Relaxed structures: Mg4STe3

In Mg4STe3, one S atom in 4 was replaced by O, Se or Br. All runs used one cell of 32 atoms, in which the atoms and the lattice relaxed.

Mg4STe3 (Pmn21), relaxed in r2SCAN (our DFT code):
{"group": "Pmn2_1", "cell": {"a": 8.871, "b": 7.678, "c": 7.196}, "sites": [["Mg", "2a", 0, 0.1337, 0.0001], ["Mg", "2a", 0, 0.8262, 0.4549], ["Mg", "4b", 0.2307, 0.6782, 0.0009], ["S", "2a", 0, 0.8287, 0.1114], ["Te", "2a", 0, 0.1582, 0.6115], ["Te", "4b", 0.2482, 0.33, 0.1126]]}

Mg4STe3 (Pmn21), relaxed in PBEsol (our DFT code):
{"group": "Pmn2_1", "cell": {"a": 8.849, "b": 7.652, "c": 7.152}, "sites": [["Mg", "2a", 0, 0.1333, 0.0005], ["Mg", "2a", 0, 0.8263, 0.455], ["Mg", "4b", 0.2307, 0.678, 0.0016], ["S", "2a", 0, 0.8283, 0.1109], ["Te", "2a", 0, 0.1588, 0.6109], ["Te", "4b", 0.248, 0.3297, 0.1123]]}

Mg4STe3 (Pmn21), relaxed in r2SCAN+D4 (our DFT code):
{"group": "Pmn2_1", "cell": {"a": 8.838, "b": 7.65, "c": 7.17}, "sites": [["Mg", "2a", 0, 0.1336, 0.0001], ["Mg", "2a", 0, 0.8262, 0.4548], ["Mg", "4b", 0.2307, 0.6782, 0.001], ["S", "2a", 0, 0.8286, 0.1114], ["Te", "2a", 0, 0.1583, 0.6115], ["Te", "4b", 0.2482, 0.33, 0.1126]]}

Mg4STe3 (Pmn21), relaxed in vdW-DF-cx (SIESTA):
{"group": "Pmn2_1", "cell": {"a": 8.924, "b": 7.711, "c": 7.216}, "sites": [["Mg", "2a", 0, 0.1343, 0.9997], ["Mg", "2a", 0, 0.8268, 0.4565], ["Mg", "4b", 0.2315, 0.6769, 0.0008], ["S", "2a", 0, 0.8279, 0.1112], ["Te", "2a", 0, 0.1599, 0.611], ["Te", "4b", 0.2479, 0.3293, 0.1124]]}

O substituting for S in Mg4STe3 (Pmn21), 1 in 4, relaxed in r2SCAN (our DFT code):
32
Lattice="0 7.5823 7.0977 0 -7.5826 7.098 8.7655 -0.0002 7.0978" pbc="T T T"
Te 0 -1.137 2.862
Mg 0 1.311 4.226
Te 2.125 -2.433 6.307
Te 4.336 1.227 6.324
O 0 1.29 6.278
S 0 -6.259 6.351
Mg 0 -0.67 6.937
Mg 1.716 2.255 6.939
Mg 2.028 -5.099 7.16
Mg 0 6.588 7.164
Mg 4.423 -1.347 7.386
Te 0 -1.136 9.733
Te 2.163 2.473 9.733
S 4.384 -1.316 9.845
S 4.381 6.267 9.845
Te 2.152 -5.111 9.956
Te 6.613 2.471 9.956
Mg 4.416 -6.569 10.635
Mg 6.408 -2.48 10.625
Mg 2.325 -2.418 10.619
Mg 4.35 1.013 10.634
Mg 2.357 5.103 10.625
Mg 6.441 5.165 10.619
Mg 0 1.325 11.003
Te 2.105 -2.59 13.402
Te 6.641 -2.433 13.405
Te 4.43 1.227 13.422
Te 6.66 4.992 13.401
Mg 7.05 2.255 14.037
Mg 6.737 -5.099 14.258
Mg 4.343 -1.348 14.484
Te 6.603 2.473 16.831

O substituting for S in Mg4STe3 (Pmn21), 1 in 4, relaxed in PBEsol (our DFT code):
32
Lattice="0 7.5551 7.0503 0 -7.5567 7.0519 8.745 -0.0008 7.0511" pbc="T T T"
Te 0 -1.14 2.856
Mg 0 1.306 4.193
O 0 1.287 6.232
S 0 -6.231 6.321
Te 2.115 -2.42 6.271
Te 4.324 1.234 6.291
Mg 0 -0.662 6.879
Mg 1.708 2.245 6.878
Mg 2.025 -5.077 7.117
Mg 0 6.568 7.121
Mg 4.415 -1.341 7.333
Te 0 -1.132 9.661
Te 2.156 2.457 9.659
S 4.375 -1.316 9.784
S 4.37 6.239 9.783
Te 2.15 -5.098 9.903
Te 6.595 2.458 9.902
Mg 2.316 -2.407 10.543
Mg 6.429 5.149 10.543
Mg 4.412 -6.551 10.565
Mg 6.391 -2.481 10.551
Mg 4.333 1.005 10.564
Mg 2.354 5.075 10.55
Mg 0 1.319 10.935
Te 2.095 -2.585 13.318
Te 6.63 -2.421 13.322
Te 4.421 1.233 13.342
Te 6.65 4.971 13.317
Mg 7.037 2.244 13.93
Mg 6.72 -5.077 14.169
Mg 4.33 -1.342 14.384
Te 6.589 2.456 16.71

O substituting for S in Mg4STe3 (Pmn21), 1 in 4, relaxed in r2SCAN+D4 (our DFT code):
32
Lattice="0 7.5544 7.0718 0 -7.5545 7.0719 8.7339 -0.0001 7.0719" pbc="T T T"
Te 0 -1.133 2.852
Mg 0 1.307 4.21
S 0 -6.234 6.329
Te 2.116 -2.423 6.285
Te 4.321 1.225 6.302
O 0 1.285 6.255
Mg 0 -0.667 6.91
Mg 1.71 2.247 6.912
Mg 2.022 -5.079 7.134
Mg 0 6.564 7.139
Mg 4.408 -1.342 7.359
Te 0 -1.132 9.696
Te 2.155 2.464 9.695
S 4.369 -1.311 9.81
S 4.365 6.243 9.81
Te 2.144 -5.093 9.92
Te 6.59 2.461 9.92
Mg 4.401 -6.545 10.596
Mg 6.385 -2.472 10.586
Mg 2.316 -2.409 10.58
Mg 4.333 1.01 10.596
Mg 2.349 5.082 10.586
Mg 6.418 5.146 10.58
Mg 0 1.32 10.963
Te 2.097 -2.581 13.353
Te 6.618 -2.423 13.356
Te 4.413 1.225 13.374
Te 6.637 4.973 13.352
Mg 7.024 2.247 13.984
Mg 6.712 -5.079 14.206
Mg 4.326 -1.342 14.431
Te 6.579 2.464 16.767

Se substituting for S in Mg4STe3 (Pmn21), 1 in 4, relaxed in r2SCAN (our DFT code):
32
Lattice="0 7.7005 7.2215 0 -7.6995 7.2204 8.8954 0.0005 7.221" pbc="T T T"
Te 0 -1.234 2.779
Mg 0 1.34 3.842
S 0 -6.387 6.404
Te 2.22 -2.558 6.407
Te 4.457 1.213 6.412
Se 0 1.321 6.419
Mg 2.052 -5.234 7.195
Mg 0 6.664 7.203
Mg 0 -1.115 7.26
Mg 2.127 2.525 7.254
Mg 4.437 -1.329 7.555
Te 2.254 -5.15 9.99
S 4.448 -1.314 10.03
Te 2.251 2.55 10.047
Te 6.641 2.55 9.991
S 4.448 6.386 10.031
Te 0 -1.234 10.056
Mg 4.439 -6.669 10.834
Mg 2.404 -2.483 10.831
Mg 6.5 -2.467 10.83
Mg 4.456 1.031 10.835
Mg 2.395 5.233 10.831
Mg 6.491 5.217 10.832
Mg 0 1.337 11.147
Te 6.675 -2.557 13.628
Te 2.226 -2.519 13.628
Te 4.438 1.213 13.633
Te 6.669 5.181 13.629
Mg 6.844 -5.233 14.416
Mg 6.768 2.525 14.475
Mg 4.459 -1.329 14.776
Te 6.644 2.55 17.268

Se substituting for S in Mg4STe3 (Pmn21), 1 in 4, relaxed in PBEsol (our DFT code):
32
Lattice="0 7.6763 7.1777 0 -7.6749 7.1761 8.8732 0.0007 7.1769" pbc="T T T"
Te 0 -1.235 2.764
Mg 0 1.336 3.815
S 0 -6.365 6.366
Te 2.214 -2.548 6.37
Te 4.445 1.212 6.376
Se 0 1.32 6.384
Mg 2.047 -5.217 7.143
Mg 0 -1.111 7.216
Mg 2.123 2.52 7.209
Mg 0 6.646 7.154
Mg 4.425 -1.324 7.51
Te 2.251 -5.135 9.928
Te 6.622 2.541 9.929
S 4.437 -1.312 9.973
Te 0 -1.236 10.003
Te 2.248 2.541 9.992
S 4.437 6.363 9.974
Mg 4.426 -6.651 10.765
Mg 2.4 -2.477 10.761
Mg 6.484 -2.458 10.76
Mg 4.447 1.024 10.765
Mg 2.389 5.218 10.761
Mg 6.474 5.198 10.761
Mg 0 1.332 11.077
Te 2.221 -2.507 13.547
Te 6.659 -2.547 13.547
Te 6.653 5.169 13.548
Te 4.428 1.212 13.553
Mg 6.827 -5.216 14.32
Mg 6.75 2.521 14.386
Mg 4.448 -1.323 14.687
Te 6.625 2.542 17.169

Se substituting for S in Mg4STe3 (Pmn21), 1 in 4, relaxed in r2SCAN+D4 (our DFT code):
32
Lattice="0 7.6724 7.1953 0 -7.6713 7.1941 8.8633 0.0006 7.1947" pbc="T T T"
Te 0 -1.231 2.769
Mg 0 1.336 3.828
S 0 -6.364 6.381
Te 2.212 -2.548 6.383
Te 4.441 1.208 6.389
Se 0 1.317 6.396
Mg 2.045 -5.215 7.168
Mg 0 -1.111 7.235
Mg 2.12 2.516 7.228
Mg 0 6.64 7.177
Mg 4.42 -1.325 7.529
Te 2.247 -5.131 9.953
S 4.432 -1.31 9.994
Te 0 -1.23 10.021
Te 2.243 2.54 10.011
Te 6.617 2.541 9.954
S 4.432 6.362 9.995
Mg 4.423 -6.646 10.795
Mg 2.396 -2.474 10.791
Mg 6.477 -2.458 10.79
Mg 4.44 1.026 10.795
Mg 2.386 5.214 10.791
Mg 6.468 5.198 10.792
Mg 0 1.332 11.107
Te 2.218 -2.509 13.578
Te 6.651 -2.548 13.578
Te 4.423 1.209 13.583
Te 6.645 5.163 13.579
Mg 6.819 -5.214 14.363
Mg 6.744 2.517 14.422
Mg 4.443 -1.324 14.723
Te 6.62 2.541 17.205

Br substituting for S in Mg4STe3 (Pmn21), 1 in 4, relaxed in r2SCAN (our DFT code):
32
Lattice="0 7.723 7.2621 0 -7.7217 7.2608 8.9492 0.0006 7.2615" pbc="T T T"
Te 0 -1.269 2.792
Mg 0 1.356 3.664
S 0 -6.408 6.446
Te 2.249 -2.571 6.44
Te 4.493 1.196 6.435
Br 0 1.338 6.436
Mg 2.07 -5.264 7.214
Mg 0 6.687 7.251
Mg 0 -1.267 7.368
Mg 2.296 2.61 7.356
Mg 4.459 -1.335 7.613
Te 2.299 -5.147 10.022
Te 6.65 2.575 10.022
S 4.477 -1.319 10.087
Te 0 -1.247 10.141
Te 2.266 2.555 10.13
S 4.472 6.403 10.088
Mg 4.464 -6.696 10.894
Mg 2.432 -2.481 10.897
Mg 6.528 -2.468 10.897
Mg 4.485 1.026 10.895
Mg 6.517 5.241 10.897
Mg 2.421 5.254 10.898
Mg 0 1.337 11.228
Te 6.7 -2.57 13.701
Te 2.244 -2.5 13.7
Te 4.456 1.197 13.696
Te 6.706 5.223 13.7
Mg 6.879 -5.263 14.475
Mg 6.653 2.61 14.617
Mg 4.49 -1.334 14.874
Te 6.683 2.556 17.391

Br substituting for S in Mg4STe3 (Pmn21), 1 in 4, relaxed in PBEsol (our DFT code):
32
Lattice="0 7.7061 7.2097 0 -7.7055 7.209 8.957 0.0003 7.2093" pbc="T T T"
Te 0 -1.272 2.786
Mg 0 1.352 3.635
S 0 -6.39 6.412
Te 2.253 -2.564 6.4
Te 4.497 1.194 6.39
Br 0 1.334 6.386
Mg 2.073 -5.257 7.149
Mg 0 6.68 7.201
Mg 0 -1.258 7.306
Mg 2.29 2.598 7.29
Mg 4.465 -1.329 7.558
Te 2.3 -5.137 9.956
S 4.483 -1.323 10.02
Te 6.657 2.569 9.957
S 4.474 6.383 10.021
Te 0 -1.241 10.076
Te 2.263 2.543 10.068
Mg 4.468 -6.687 10.806
Mg 2.431 -2.468 10.81
Mg 6.535 -2.463 10.811
Mg 4.489 1.018 10.807
Mg 2.422 5.242 10.812
Mg 6.526 5.238 10.811
Mg 0 1.332 11.155
Te 6.704 -2.563 13.609
Te 2.24 -2.486 13.607
Te 4.46 1.194 13.599
Te 6.717 5.219 13.608
Mg 6.884 -5.257 14.359
Mg 6.667 2.598 14.5
Mg 4.492 -1.328 14.767
Te 6.694 2.543 17.277

Br substituting for S in Mg4STe3 (Pmn21), 1 in 4, relaxed in r2SCAN+D4 (our DFT code):
32
Lattice="0 7.6927 7.2328 0 -7.6912 7.2311 8.9148 0.0008 7.232" pbc="T T T"
Te 0 -1.266 2.783
Mg 0 1.351 3.654
S 0 -6.381 6.422
Te 2.241 -2.56 6.414
Te 4.476 1.191 6.408
Br 0 1.336 6.413
Mg 2.063 -5.241 7.186
Mg 0 6.663 7.224
Mg 0 -1.258 7.334
Mg 2.286 2.6 7.324
Mg 4.444 -1.331 7.582
Te 2.292 -5.128 9.982
S 4.46 -1.316 10.046
Te 6.623 2.564 9.983
S 4.455 6.376 10.047
Te 0 -1.241 10.098
Te 2.257 2.545 10.088
Mg 4.447 -6.671 10.849
Mg 4.468 1.021 10.85
Mg 2.421 -2.472 10.85
Mg 6.503 -2.46 10.853
Mg 2.412 5.232 10.854
Mg 6.494 5.22 10.851
Mg 0 1.332 11.184
Te 6.674 -2.559 13.646
Te 2.233 -2.488 13.642
Te 4.439 1.192 13.64
Te 6.682 5.204 13.643
Mg 6.852 -5.24 14.418
Mg 6.629 2.601 14.556
Mg 4.471 -1.33 14.814
Te 6.658 2.545 17.32

Br substituting for S in Mg4STe3 (Pmn21), 1 in 4, relaxed in vdW-DF-cx (SIESTA):
32
Lattice="0 7.7758 7.2814 0 -7.7781 7.2838 9.0317 -0.0011 7.2826" pbc="T T T"
Te 0 -1.291 2.824
Mg 0 1.363 3.655
Br 0 1.348 6.443
S 0 -6.445 6.481
Te 2.276 -2.585 6.466
Te 4.54 1.2 6.454
Mg 2.099 -5.295 7.233
Mg 0 6.738 7.286
Mg 0 -1.276 7.38
Mg 2.323 2.627 7.364
Mg 4.514 -1.347 7.624
Te 2.326 -5.186 10.064
S 4.521 -1.338 10.118
Te 6.706 2.591 10.063
S 4.51 6.439 10.117
Te 0 -1.251 10.173
Te 2.28 2.561 10.165
Mg 4.51 -6.744 10.926
Mg 2.443 -2.497 10.923
Mg 6.593 -2.5 10.928
Mg 4.522 1.033 10.925
Mg 2.439 5.277 10.927
Mg 6.589 5.28 10.921
Mg 0 1.345 11.26
Te 6.756 -2.586 13.748
Te 2.247 -2.514 13.741
Te 4.492 1.199 13.736
Te 6.785 5.263 13.74
Mg 6.933 -5.296 14.516
Mg 6.709 2.626 14.647
Mg 4.517 -1.349 14.906
Te 6.751 2.56 17.448
